Hexagonal Pb2CSn from first principles

Pb2CSn was modelled from Si2CGe (P63mc; itself made from SiC by substitution) by replacing Si by Pb, then replacing Ge by Sn.

Method
GPAW relaxed the cell in PBE, with GPAW's PBE PAW data sets, plane waves to 550 eV, Gaussian smearing of 0.1 eV. A copy was also relaxed with the machine-learned potential SevenNet-0 and LDA (VASP).

Computing times, on virtual CPUs of a shared server
Method | k-points | One run
PBE (GPAW) | 11×11×3 | 82 s on 4 CPUs
LDA (VASP) | 11×11×3 | not given
TPSS (VASP) | 11×11×3 | not given
SevenNet-0 | n/a | under 1 s on 1 CPU
One run is the wall time to compute the 8-atom cell from scratch, at fixed geometry with those k-points, plus any analysis of its bands, orbitals and charges, which differs between methods.

The cell's proportions changed by 45% as it relaxed. A machine-learned potential finds that this structure, once disturbed, distorts and gains at least 14 meV per atom. The density of states is a broadened average over interpolated bands, and can be 20% or more from the value at the Fermi level itself. The formation energy's elemental references include diamond-cubic C.

Structure
{"space_group": "P63mc (No. 186)", "abc_angstrom": [3.654, 3.654, 18.331], "angles": [90, 90, 120], "sites": [["C", "2b", 0.3333, 0.6667, 0.2545], ["Pb", "2b", 0.3333, 0.6667, 0.3797], ["Pb", "2a", 0, 0, 0.2069], ["Sn", "2a", 0, 0, 0.0349]]}

Properties
Property | PBE | SevenNet-0 | LDA
Formation energy (eV/atom) | 0.829 | 0.857 | 0.916
Volume per atom (Å³) | 26.49 | 26.75 | 24.97
Density of states within 0.4 eV of E_F (states/eV per atom) | 0.53 | n/a | 0.52

It has no band gap in PBE, and the states at the Fermi level are mainly Pb p and Sn p.

Stability
At 0 K, SevenNet-0 finds a vibration that is very soft or unstable. In PBE it is unstable against its elements.